Relaxed structures: Ag5Cu3

One point defect at a time was put into Ag5Cu3: Cu vacancy (next to 8 Ag and 4 Cu); Ag vacancy (site 2 of 4). The perfect cell has 32 atoms. Its lattice was held, and the atoms relaxed.

Ag5Cu3 (Cm), relaxed in r2SCAN:
{"group": "Cm", "cell": {"a": 5.632, "b": 5.632, "c": 8.136, "beta": 110.25}, "sites": [["Ag", "2a", 0.0026, 0.5, 0.0051], ["Ag", "2a", 0.2733, 0, 0.5467], ["Ag", "2a", 0.2733, 0.5, 0.5468], ["Ag", "4b", 0.3829, 0.25, 0.2657], ["Cu", "2a", 0.4985, 0.5, 0.9969], ["Cu", "4b", 0.1425, 0.25, 0.7852]]}

Ag5Cu3 (Cm), relaxed in PBEsol:
{"group": "Cm", "cell": {"a": 5.58, "b": 5.58, "c": 8.06, "beta": 110.25}, "sites": [["Ag", "2a", 0.0029, 0.5, 0.0057], ["Ag", "2a", 0.2725, 0.5, 0.5451], ["Ag", "2a", 0.2727, 0, 0.5455], ["Ag", "4b", 0.3831, 0.25, 0.2662], ["Cu", "2a", 0.0001, 0, 0.0001], ["Cu", "4b", 0.1421, 0.25, 0.7842]]}

Ag5Cu3 (Cm), relaxed in r2SCAN+rVV10:
{"group": "Cm", "cell": {"a": 5.6, "b": 5.6, "c": 8.084, "beta": 110.27}, "sites": [["Ag", "2a", 0.2267, 0, 0.4536], ["Ag", "2a", 0.2268, 0.5, 0.4538], ["Ag", "2a", 0.4975, 0, 0.9948], ["Ag", "4b", 0.1171, 0.25, 0.7342], ["Cu", "2a", 0.0012, 0, 0.0022], ["Cu", "4b", 0.3575, 0.25, 0.2151]]}

A neutral Cu vacancy (next to 8 Ag and 4 Cu) in Ag5Cu3 (Cm), 32-atom cell, relaxed in r2SCAN:
31
Lattice="0 -7.9652 0 7.9652 0 0 -1.9913 -1.9913 7.6328" pbc="T T T"
Cu 3.983 -7.966 0.015
Cu 0 -3.983 0.015
Cu 3.982 -3.983 0.024
Cu 5.969 -7.971 1.648
Cu 3.977 -5.98 1.631
Cu 1.986 -3.989 1.631
Cu 5.981 -3.976 1.625
Cu -0.006 -1.996 1.648
Cu 3.989 -1.984 1.625
Cu 1.999 -7.962 1.652
Cu 0.003 -5.967 1.652
Ag 5.973 -5.972 3.442
Ag 3.982 -3.983 3.45
Ag 1.993 -1.992 3.442
Ag 0.001 -7.964 3.454
Ag 3.982 -7.963 3.481
Ag 1.992 -5.973 3.469
Ag 0.002 -3.984 3.481
Ag 5.974 -1.991 3.465
Ag 1.99 -7.965 5.623
Ag 5.974 -7.965 5.601
Ag 0 -5.976 5.623
Ag 3.982 -5.973 5.615
Ag 1.992 -3.983 5.615
Ag 5.974 -3.985 5.595
Ag 0.001 -1.991 5.601
Ag 3.981 -1.991 5.595
Ag -0.02 -7.986 7.596
Ag 3.999 -7.983 7.6
Ag -0.018 -3.966 7.6
Ag 4.002 -3.963 7.59

A neutral Cu vacancy (next to 8 Ag and 4 Cu) in Ag5Cu3 (Cm), 32-atom cell, relaxed in PBEsol:
31
Lattice="0 -7.8907 0 7.8907 0 0 -1.9727 -1.9727 7.5621" pbc="T T T"
Cu 1.968 -7.888 1.638
Cu 5.924 -7.896 1.635
Cu 0.003 -5.922 1.638
Cu 3.94 -5.921 1.623
Cu 1.969 -3.951 1.623
Cu 5.923 -3.939 1.619
Cu -0.005 -1.966 1.635
Cu 3.951 -1.968 1.619
Ag 0.001 -7.89 3.444
Ag 1.973 -5.918 3.443
Ag 5.918 -5.917 3.422
Ag 3.945 -3.945 3.434
Ag 1.974 -1.973 3.422
Ag 5.919 -1.972 3.441
Ag 3.945 -7.89 3.452
Ag 0.001 -3.946 3.452
Ag 5.917 -7.892 5.55
Ag 5.918 -3.945 5.544
Ag -0.002 -1.974 5.55
Ag 3.946 -1.972 5.544
Ag 1.972 -7.892 5.564
Ag -0.001 -5.918 5.564
Ag 3.946 -5.917 5.556
Ag 1.973 -3.945 5.556
Ag -0.017 -7.907 7.52
Ag 3.959 -7.905 7.524
Ag -0.014 -3.932 7.524
Ag 3.961 -3.929 7.514
Cu 1.973 -5.918 7.559
Cu 5.917 -5.918 7.558
Cu 1.973 -1.973 7.558

A neutral Cu vacancy (next to 8 Ag and 4 Cu) in Ag5Cu3 (Cm), 32-atom cell, relaxed in r2SCAN+rVV10:
31
Lattice="0 -7.9202 0 7.9202 0 0 -1.9801 -1.9801 7.5837" pbc="T T T"
Cu 3.96 -7.921 0.014
Cu -0.001 -3.96 0.014
Cu 3.96 -3.96 0.011
Cu 1.972 -7.917 1.64
Cu 5.95 -7.925 1.636
Cu 0.003 -5.948 1.64
Cu 3.954 -5.941 1.622
Cu 1.979 -3.966 1.622
Cu 5.943 -3.954 1.616
Cu -0.005 -1.97 1.636
Cu 3.966 -1.977 1.616
Ag 0.001 -7.919 3.447
Ag 1.981 -5.94 3.449
Ag 5.939 -5.939 3.426
Ag 3.96 -3.96 3.435
Ag 1.982 -1.981 3.426
Ag 5.94 -1.98 3.445
Ag 3.959 -7.919 3.452
Ag 0.002 -3.961 3.452
Ag 1.98 -7.922 5.585
Ag 5.939 -7.922 5.568
Ag -0.001 -5.94 5.585
Ag 3.961 -5.94 5.577
Ag 1.981 -3.96 5.577
Ag 5.941 -3.959 5.561
Ag -0.002 -1.981 5.568
Ag 3.961 -1.979 5.561
Ag -0.02 -7.941 7.545
Ag 3.977 -7.938 7.55
Ag -0.017 -3.943 7.55
Ag 3.98 -3.941 7.539

A neutral Ag vacancy (site 2 of 4) in Ag5Cu3 (Cm), 32-atom cell, relaxed in r2SCAN:
31
Lattice="0 -7.9652 0 7.9652 0 0 -1.9913 -1.9913 7.6328" pbc="T T T"
Cu 0.027 -7.939 0.018
Cu 3.954 -7.937 0.027
Ag 5.974 -5.975 0.043
Cu 0.028 -4.012 0.027
Ag 1.99 -1.991 0.043
Cu 5.972 -8.143 1.521
Cu 5.958 -3.817 1.519
Cu -0.178 -1.993 1.521
Cu 4.149 -2.007 1.519
Cu 3.925 -5.947 1.646
Cu 2.018 -4.04 1.646
Cu 1.987 -7.9 1.653
Cu 0.065 -5.978 1.653
Ag -0.019 -7.984 3.431
Ag 4.001 -7.979 3.418
Ag 5.966 -5.961 3.403
Ag -0.013 -3.964 3.418
Ag 2.004 -1.999 3.403
Ag 2.006 -5.96 3.539
Ag 3.997 -3.968 3.492
Ag 5.958 -2.007 3.524
Ag 2.022 -7.982 5.578
Ag 5.943 -7.956 5.594
Ag -0.016 -5.943 5.578
Ag 0.009 -2.022 5.594
Ag 3.99 -5.933 5.721
Ag 2.032 -3.975 5.721
Ag 5.929 -3.986 5.738
Ag 3.979 -2.036 5.738
Ag 0.003 -7.962 7.529
Cu 1.967 -5.999 7.623

A neutral Ag vacancy (site 2 of 4) in Ag5Cu3 (Cm), 32-atom cell, relaxed in PBEsol:
31
Lattice="0 -7.8907 0 7.8907 0 0 -1.9727 -1.9727 7.5621" pbc="T T T"
Cu 3.92 -7.866 0.002
Ag 5.917 -5.918 0.024
Cu 0.025 -3.971 0.002
Ag 1.972 -1.973 0.024
Cu 5.916 -8.048 1.525
Cu 5.905 -3.796 1.522
Cu -0.157 -1.975 1.525
Cu 4.094 -1.985 1.522
Cu 1.971 -7.841 1.643
Cu 0.05 -5.92 1.643
Cu 3.9 -5.898 1.637
Cu 1.993 -3.99 1.637
Ag -0.017 -7.908 3.415
Ag 3.962 -7.904 3.41
Ag 5.91 -5.906 3.387
Ag -0.013 -3.929 3.41
Ag 1.984 -1.981 3.387
Ag 1.986 -5.905 3.502
Ag 3.959 -3.932 3.467
Ag 5.904 -1.987 3.494
Ag 1.999 -7.904 5.526
Ag 5.892 -7.882 5.542
Ag -0.013 -5.892 5.526
Ag 0.008 -1.999 5.542
Ag 3.952 -5.879 5.651
Ag 2.012 -3.939 5.651
Ag 5.876 -3.949 5.667
Ag 3.942 -2.015 5.667
Ag 0.003 -7.888 7.467
Cu 1.95 -5.941 7.535
Cu -1.948 -9.839 7.559

A neutral Ag vacancy (site 2 of 4) in Ag5Cu3 (Cm), 32-atom cell, relaxed in r2SCAN+rVV10:
31
Lattice="0 -7.9202 0 7.9202 0 0 -1.9801 -1.9801 7.5837" pbc="T T T"
Cu 0.025 -7.895 0.011
Cu 3.933 -7.894 0.02
Ag 5.94 -5.941 0.038
Cu 0.026 -3.988 0.02
Ag 1.979 -1.98 0.038
Cu 5.938 -8.094 1.513
Cu 5.926 -3.796 1.511
Cu -0.174 -1.982 1.513
Cu 4.124 -1.995 1.511
Cu 1.977 -7.86 1.644
Cu 0.06 -5.944 1.644
Cu 3.906 -5.916 1.637
Cu 2.004 -4.014 1.637
Ag -0.019 -7.939 3.414
Ag 3.978 -7.934 3.405
Ag 5.932 -5.927 3.386
Ag -0.014 -3.942 3.405
Ag 1.993 -1.989 3.386
Ag 1.994 -5.926 3.516
Ag 3.975 -3.946 3.47
Ag 5.924 -1.996 3.506
Ag 2.01 -7.936 5.542
Ag -0.016 -5.91 5.542
Ag 5.91 -7.911 5.558
Ag 0.01 -2.01 5.558
Ag 3.967 -5.898 5.681
Ag 2.022 -3.953 5.681
Ag 5.894 -3.964 5.698
Ag 3.956 -2.026 5.698
Ag 0.003 -7.918 7.482
Cu 1.956 -5.964 7.568
